Computed properties of W3ReS2Se6 (Pm)

This crystal was built from W3MoS2Se6 (Pm; itself made from WSe2 by substitution) by replacing Mo by Re.

The geometry is from PBE+D3(BJ) (VASP, 500 eV cutoff) under symmetry constraints.

Computing times, on virtual CPUs of a shared server
Method | k-points | One run
PBE+D3(BJ) (VASP) | 5×9×2 | 2.7 min on 2 CPUs
LAK (VASP) | 5×9×2 | 2.1 min on 6 CPUs
One run is the wall time to compute the 12-atom cell from scratch, at fixed geometry with those k-points, plus any analysis of its bands, orbitals and charges, which differs between methods.

The density of states is a broadened average over interpolated bands, and can be 20% or more from the value at the Fermi level itself. The formation energy's elemental references include the S8 molecule.

Property | PBE+D3(BJ)
Formation energy (eV/atom) | −0.522
Volume per atom (Å³) | 19.21
Density of states within 0.4 eV of E_F (states/eV per atom) | 0.22

It has no band gap in PBE+D3(BJ), and the states at the Fermi level are mainly Re d and W d.

The crystal is monoclinic (Pm). Its primitive cell in POSCAR format:
W3ReS2Se6
1.0
-5.6238 0 -0.0078
0 -3.2443 0
0.0179 0 12.637
S Se Re W
2 6 1 3
Direct
0.6667 0.5 0.8631
0.1662 0 0.6247
0.835 0 0.3855
0.6643 0.5 0.6186
0.8314 0 0.116
0.169 0 0.8895
0.3336 0.5 0.3855
0.3338 0.5 0.1166
0.853 0 0.7496
0.6671 0.5 0.2512
0.3137 0.5 0.7491
0.1663 0 0.2506